Relaxed structures: CdZn2S3

Biaxial strain was applied to CdZn2S3 in the (001) plane. Positive strain is tensile. Indices refer to the conventional cell of the ordered crystal (I-4m2). The atoms and the rest of the lattice relaxed, so that the only stress is the imposed one.

CdZn2S3 (I-4m2), relaxed in r2SCAN (VASP):
{"group": "I-4m2", "cell": {"a": 3.902, "c": 16.843}, "sites": [["Cd", "2a", 0, 0, 0], ["S", "2d", 0, 0.5, 0.75], ["S", "4f", 0, 0.5, 0.0952], ["Zn", "4e", 0, 0, 0.3278]]}

CdZn2S3 (I-4m2), relaxed in vdW-DF-cx (SIESTA):
{"group": "I-4m2", "cell": {"a": 3.922, "c": 16.942}, "sites": [["Cd", "2a", 0, 0, 0], ["S", "2d", 0, 0.5, 0.75], ["S", "4f", 0, 0.5, 0.0939], ["Zn", "4e", 0, 0, 0.3283]]}

CdZn2S3 (I-4m2), -1.5% biaxial strain in the (001) plane, relaxed in r2SCAN (VASP):
{"group": "I-4m2", "cell": {"a": 3.843, "c": 17.158}, "sites": [["Cd", "2a", 0, 0, 0], ["S", "2d", 0, 0.5, 0.75], ["S", "4f", 0, 0.5, 0.0951], ["Zn", "4e", 0, 0, 0.3277]]}

CdZn2S3 (I-4m2), -1.5% biaxial strain in the (001) plane, relaxed in PBEsol (VASP):
{"group": "I-4m2", "cell": {"a": 3.821, "c": 17.029}, "sites": [["Cd", "2a", 0, 0, 0], ["S", "2d", 0, 0.5, 0.75], ["S", "4f", 0, 0.5, 0.0948], ["Zn", "4e", 0, 0, 0.3279]]}

CdZn2S3 (I-4m2), -1.5% biaxial strain in the (001) plane, relaxed in vdW-DF-cx (SIESTA):
{"group": "I-4m2", "cell": {"a": 3.863, "c": 17.251}, "sites": [["Cd", "2a", 0, 0, 0], ["S", "2d", 0, 0.5, 0.75], ["S", "4f", 0, 0.5, 0.0938], ["Zn", "4e", 0, 0, 0.3283]]}

CdZn2S3 (I-4m2), +1.5% biaxial strain in the (001) plane, relaxed in r2SCAN (VASP):
{"group": "I-4m2", "cell": {"a": 3.96, "c": 16.521}, "sites": [["Cd", "2a", 0, 0, 0], ["S", "2d", 0, 0.5, 0.75], ["S", "4f", 0, 0.5, 0.0954], ["Zn", "4e", 0, 0, 0.3276]]}

CdZn2S3 (I-4m2), +1.5% biaxial strain in the (001) plane, relaxed in PBEsol (VASP):
{"group": "I-4m2", "cell": {"a": 3.937, "c": 16.391}, "sites": [["Cd", "2a", 0, 0, 0], ["S", "2d", 0, 0.5, 0.75], ["S", "4f", 0, 0.5, 0.095], ["Zn", "4e", 0, 0, 0.3278]]}

CdZn2S3 (I-4m2), +1.5% biaxial strain in the (001) plane, relaxed in vdW-DF-cx (SIESTA):
{"group": "I-4m2", "cell": {"a": 3.981, "c": 16.616}, "sites": [["Cd", "2a", 0, 0, 0], ["S", "2d", 0, 0.5, 0.75], ["S", "4f", 0, 0.5, 0.094], ["Zn", "4e", 0, 0, 0.3283]]}

CdZn2S3 (I-4m2), +3% biaxial strain in the (001) plane, relaxed in r2SCAN (VASP):
{"group": "I-4m2", "cell": {"a": 4.019, "c": 16.19}, "sites": [["Cd", "2a", 0, 0, 0], ["S", "2d", 0, 0.5, 0.75], ["S", "4f", 0, 0.5, 0.0956], ["Zn", "4e", 0, 0, 0.3273]]}

CdZn2S3 (I-4m2), +3% biaxial strain in the (001) plane, relaxed in PBEsol (VASP):
{"group": "I-4m2", "cell": {"a": 3.995, "c": 16.059}, "sites": [["Cd", "2a", 0, 0, 0], ["S", "2d", 0, 0.5, 0.75], ["S", "4f", 0, 0.5, 0.0952], ["Zn", "4e", 0, 0, 0.3276]]}

CdZn2S3 (I-4m2), +3% biaxial strain in the (001) plane, relaxed in vdW-DF-cx (SIESTA):
{"group": "I-4m2", "cell": {"a": 4.04, "c": 16.267}, "sites": [["Cd", "2a", 0, 0, 0], ["S", "2d", 0, 0.5, 0.75], ["S", "4f", 0, 0.5, 0.0941], ["Zn", "4e", 0, 0, 0.3283]]}

CdZn2S3 (I-4m2), +3% biaxial strain in the (001) plane, other dimensions held, relaxed in r2SCAN (VASP):
{"group": "I-4m2", "cell": {"a": 4.019, "c": 16.843}, "sites": [["Cd", "2a", 0, 0, 0], ["S", "2d", 0, 0.5, 0.75], ["S", "4f", 0, 0.5, 0.0951], ["Zn", "4e", 0, 0, 0.3277]]}

CdZn2S3 (I-4m2), +3% biaxial strain in the (001) plane, other dimensions held, relaxed in PBEsol (VASP):
{"group": "I-4m2", "cell": {"a": 3.995, "c": 16.714}, "sites": [["Cd", "2a", 0, 0, 0], ["S", "2d", 0, 0.5, 0.75], ["S", "4f", 0, 0.5, 0.0948], ["Zn", "4e", 0, 0, 0.3278]]}

CdZn2S3 (I-4m2), +3% biaxial strain in the (001) plane, other dimensions held, relaxed in vdW-DF-cx (SIESTA):
{"group": "I-4m2", "cell": {"a": 4.04, "c": 16.946}, "sites": [["Cd", "2a", 0, 0, 0], ["S", "2d", 0, 0.5, 0.75], ["S", "4f", 0, 0.5, 0.0937], ["Zn", "4e", 0, 0, 0.3284]]}
